Relaxed structures: Sn2SiGeO8

Biaxial strain was applied to Sn2SiGeO8 in the (010) plane. Positive strain is tensile. Indices refer to the conventional cell of the ordered crystal (P1). The atoms and the rest of the lattice relaxed, so that the only stress is the imposed one.

Sn2SiGeO8 (P1), -1.6% biaxial strain in the (010) plane, relaxed in PBEsol:
12
Lattice="-5.1431 0.0004 -0.0188 -2.5961 0.0174 -4.6143 0.2091 -8.9974 -0.0272" pbc="T T T"
O -4.475 -3.775 -4.171
O -4.502 -6.878 -3.744
Ge -4.901 -8.513 -3.28
Sn -5.06 -5.188 -2.955
O -1.374 -8.502 -2.581
O -1.834 -5.145 -2.586
O -2.193 -2.029 -2.201
O -4.088 -0.115 -1.97
Si -2.532 -0.521 -1.698
Sn -2.523 -3.761 -1.387
O -4.357 -4.456 -1.277
O -2.305 -0.496 -0.079

Sn2SiGeO8 (P1), -0.8% biaxial strain in the (010) plane, relaxed in PBEsol:
12
Lattice="-5.1849 0.0004 -0.0108 -2.6096 0.0259 -4.5795 0.2109 -9.0708 -0.0114" pbc="T T T"
O -4.497 -3.826 -4.159
O -4.562 -6.938 -3.692
Ge -4.931 -8.574 -3.207
Sn -5.108 -5.227 -2.941
O -1.841 -5.156 -2.599
O -1.359 -8.587 -2.513
O -2.243 -2.032 -2.181
O -4.092 -0.074 -1.92
Si -2.545 -0.521 -1.661
Sn -2.555 -3.784 -1.403
O -4.378 -4.5 -1.273
O -2.312 -0.512 -0.043

Sn2SiGeO8 (P1), +0.8% biaxial strain in the (010) plane, relaxed in PBEsol:
12
Lattice="-5.2685 0.0003 0.0098 -2.6334 0.0347 -4.5151 0.2143 -9.2172 0.0043" pbc="T T T"
O -4.969 -0.498 -4.496
O -4.533 -3.934 -4.134
O -4.688 -7.06 -3.601
Ge -4.994 -8.702 -3.088
Sn -5.194 -5.31 -2.911
O -1.844 -5.177 -2.624
O -1.334 -8.77 -2.409
O -2.348 -2.044 -2.138
O -4.103 0 -1.841
Si -2.577 -0.525 -1.599
Sn -2.607 -3.833 -1.428
O -4.406 -4.597 -1.263

Sn2SiGeO8 (P1), +1.6% biaxial strain in the (010) plane, relaxed in PBEsol:
12
Lattice="-5.3104 0.0003 0.0208 -2.6448 0.0369 -4.4855 0.216 -9.2903 0.0079" pbc="T T T"
O -4.998 -0.502 -4.438
O -4.549 -3.99 -4.125
O -4.753 -7.122 -3.558
Ge -5.029 -8.767 -3.036
Sn -5.234 -5.352 -2.898
O -1.841 -5.185 -2.639
O -1.323 -8.864 -2.363
O -2.401 -2.051 -2.114
O -3.893 -9.258 -1.801
Si -2.595 -0.528 -1.571
Sn -2.63 -3.859 -1.441
O -4.416 -4.647 -1.26

Sn2SiGeO8 (P1), +1.6% biaxial strain in the (010) plane, other dimensions held, relaxed in PBEsol:
12
Lattice="-5.3104 0.0003 -0.0005 -2.6633 0.0324 -4.5453 0.216 -9.2903 -0.0004" pbc="T T T"
O -5.057 -0.484 -4.524
O -4.566 -4.002 -4.2
O -4.754 -7.123 -3.605
Ge -5.048 -8.772 -3.106
Sn -5.231 -5.351 -2.95
O -1.839 -5.181 -2.669
O -1.337 -8.863 -2.397
O -2.389 -2.057 -2.12
O -4.127 0.001 -1.882
Si -2.61 -0.53 -1.6
Sn -2.626 -3.868 -1.456
O -4.424 -4.636 -1.312
